Relaxed structures: Y4SbAsSe2

In Y4SbAsSe2, one As atom in 4 was replaced by Ga or Ge. All runs used one cell of 32 atoms, in which the atoms and the lattice relaxed.

Ga substituting for As in Y4SbAsSe2 (P2/m), 1 in 4, relaxed in r2SCAN:
{"group": "C2/m", "cell": {"a": 16.716, "b": 8.358, "c": 11.827, "beta": 90.48}, "sites": [["As", "2d", 0, 0.5, 0.5], ["As", "4i", 0.2498, 0, 0.9997], ["Ga", "2c", 0, 0, 0.5], ["Sb", "8j", 0.1253, 0.2504, 0.2494], ["Se", "2a", 0, 0, 0], ["Se", "2b", 0, 0.5, 0], ["Se", "4i", 0.2482, 0.5, 0.5006], ["Se", "8j", 0.1252, 0.2513, 0.7513], ["Y", "4i", 0.0027, 0.5, 0.7437], ["Y", "4i", 0.0033, 0, 0.7421], ["Y", "4i", 0.2467, 0, 0.7534], ["Y", "4i", 0.2471, 0.5, 0.7546], ["Y", "8j", 0.1196, 0.247, 0.5032], ["Y", "8j", 0.1296, 0.2502, 0.9974]]}

Ga substituting for As in Y4SbAsSe2 (P2/m), 1 in 4, relaxed in PBEsol:
{"group": "C2/m", "cell": {"a": 16.481, "b": 8.249, "c": 11.663, "beta": 90.59}, "sites": [["As", "2d", 0, 0.5, 0.5], ["As", "4i", 0.2498, 0, 0.9995], ["Ga", "2c", 0, 0, 0.5], ["Sb", "8j", 0.1253, 0.2501, 0.2496], ["Se", "2a", 0, 0, 0], ["Se", "2b", 0, 0.5, 0], ["Se", "4i", 0.2486, 0.5, 0.5008], ["Se", "8j", 0.125, 0.2509, 0.751], ["Y", "4i", 0.0035, 0.5, 0.7445], ["Y", "4i", 0.0041, 0, 0.7448], ["Y", "4i", 0.2458, 0.5, 0.7541], ["Y", "4i", 0.246, 0, 0.7523], ["Y", "8j", 0.1211, 0.2493, 0.504], ["Y", "8j", 0.129, 0.2502, 0.9965]]}

Ga substituting for As in Y4SbAsSe2 (P2/m), 1 in 4, relaxed in HSE06:
{"group": "C2/m", "cell": {"a": 16.657, "b": 8.336, "c": 11.79, "beta": 90.56}, "sites": [["As", "2d", 0, 0.5, 0.5], ["As", "4i", 0.2497, 0, 0.9996], ["Ga", "2c", 0, 0, 0.5], ["Sb", "8j", 0.1254, 0.2504, 0.2493], ["Se", "2a", 0, 0, 0], ["Se", "2b", 0, 0.5, 0], ["Se", "4i", 0.2481, 0.5, 0.5007], ["Se", "8j", 0.1251, 0.2514, 0.7513], ["Y", "4i", 0.0027, 0.5, 0.7439], ["Y", "4i", 0.0034, 0, 0.7427], ["Y", "4i", 0.2466, 0, 0.7532], ["Y", "4i", 0.2469, 0.5, 0.7545], ["Y", "8j", 0.1198, 0.2476, 0.5032], ["Y", "8j", 0.1295, 0.2503, 0.9973]]}

Ge substituting for As in Y4SbAsSe2 (P2/m), 1 in 4, relaxed in r2SCAN:
{"group": "C2/m", "cell": {"a": 16.723, "b": 8.347, "c": 11.811, "beta": 90.51}, "sites": [["As", "2d", 0, 0.5, 0.5], ["As", "4i", 0.25, 0, 0.9999], ["Ge", "2c", 0, 0, 0.5], ["Sb", "8j", 0.1251, 0.2504, 0.2495], ["Se", "2a", 0, 0, 0], ["Se", "2b", 0, 0.5, 0], ["Se", "4i", 0.2491, 0.5, 0.5002], ["Se", "8j", 0.1251, 0.2506, 0.7503], ["Y", "4i", 0.0032, 0.5, 0.7444], ["Y", "4i", 0.0033, 0, 0.7427], ["Y", "4i", 0.2465, 0, 0.7549], ["Y", "4i", 0.247, 0.5, 0.7552], ["Y", "8j", 0.1196, 0.2474, 0.5029], ["Y", "8j", 0.1299, 0.25, 0.9969]]}

Ge substituting for As in Y4SbAsSe2 (P2/m), 1 in 4, relaxed in PBEsol:
{"group": "C2/m", "cell": {"a": 16.498, "b": 8.238, "c": 11.655, "beta": 90.64}, "sites": [["As", "2d", 0, 0.5, 0.5], ["As", "4i", 0.25, 0, 0.9999], ["Ge", "2c", 0, 0, 0.5], ["Sb", "8j", 0.1251, 0.2503, 0.2495], ["Se", "2a", 0, 0, 0], ["Se", "2b", 0, 0.5, 0], ["Se", "4i", 0.2492, 0.5, 0.5002], ["Se", "8j", 0.125, 0.2505, 0.7502], ["Y", "4i", 0.004, 0.5, 0.7452], ["Y", "4i", 0.0042, 0, 0.7443], ["Y", "4i", 0.2457, 0, 0.7539], ["Y", "4i", 0.246, 0.5, 0.7543], ["Y", "8j", 0.1206, 0.2483, 0.5037], ["Y", "8j", 0.1291, 0.25, 0.9961]]}

Ge substituting for As in Y4SbAsSe2 (P2/m), 1 in 4, relaxed in HSE06:
{"group": "C2/m", "cell": {"a": 16.668, "b": 8.322, "c": 11.773, "beta": 90.56}, "sites": [["As", "2d", 0, 0.5, 0.5], ["As", "4i", 0.25, 0, 0], ["Ge", "2c", 0, 0, 0.5], ["Sb", "8j", 0.1251, 0.2504, 0.2494], ["Se", "2a", 0, 0, 0], ["Se", "2b", 0, 0.5, 0], ["Se", "4i", 0.2491, 0.5, 0.5002], ["Se", "8j", 0.1251, 0.2507, 0.7503], ["Y", "4i", 0.0033, 0.5, 0.7447], ["Y", "4i", 0.0035, 0, 0.7432], ["Y", "4i", 0.2464, 0, 0.7549], ["Y", "4i", 0.2468, 0.5, 0.7551], ["Y", "8j", 0.1198, 0.2477, 0.5029], ["Y", "8j", 0.1298, 0.25, 0.9968]]}
